Tetragonal BaMg2Pb from first principles

BaMg2Pb was built from SrMg2Tl (P4/mmm; itself made from MgTl by substitution) by replacing Tl by Pb, then replacing Sr by Ba.

How was it computed?
We optimised the atoms and lattice with plane-wave r2SCAN in VASP, keeping the symmetry. For comparison we relaxed it with PBEsol (VASP), the machine-learned potential PET-MAD-S 1.6 and LAK (VASP).

Computing times, on virtual CPUs of a shared Intel Xeon server
Method | k-points | One run
r2SCAN (VASP) | 10×10×5 | not given
r2SCAN (GPAW) | 10×10×5 | 2.4 min on 4 CPUs
PBEsol (VASP) | 10×10×5 | not given
LAK (VASP) | 10×10×5 | not given
PET-MAD-S 1.6 | n/a | under 1 s on 1 CPU
One run is the wall time to compute the 4-atom cell from scratch, at fixed geometry with those k-points, plus any analysis of its bands, orbitals and charges, which differs between methods.

The Fermi velocity is from interpolated bands, which at times puts it 10 to 20% too low. The density of states is a broadened average over interpolated bands, and can be 20% or more from the value at the Fermi level itself.

Where are the atoms?
The crystal is tetragonal (P4/mmm). Its primitive cell in extended XYZ format, in Å:
4
Lattice="3.9591 0 0 0 3.9591 0 0 0 8.2509" pbc="T T T"
Mg 0 0 5.716
Mg 0 0 2.535
Ba 1.98 1.98 0
Pb 1.98 1.98 4.125

What is known of its stability?
At 0 K, PBEsol finds no imaginary vibration at the zone centre, though PET-MAD-S 1.6 finds it unstable, with imaginary vibration in a supercell of 16 atoms (down to 32i cm⁻¹).

What does the calculation predict?
Property | r2SCAN | PBEsol | PET-MAD-S 1.6 | LAK
Formation energy (eV/atom) | −0.105 | −0.113 | −0.122 | −0.046
Volume per atom (Å³) | 32.33 | 31.14 | 31.98 | 34.09
Bulk modulus (GPa) | n/a | n/a | 27 | n/a
Density of states at E_F (states/eV per atom) | 0.62 | 0.65 | n/a | 0.56
Highest phonon at Γ (cm⁻¹) | n/a | 195 | 204 | n/a
Mean Fermi velocity (10⁵ m/s) | 5.5 | 5.1 | n/a | 5.6

It has no band gap in r2SCAN. Local-orbital optB88-vdW in the program CP2K has no result, as it relaxes the parent to another structure.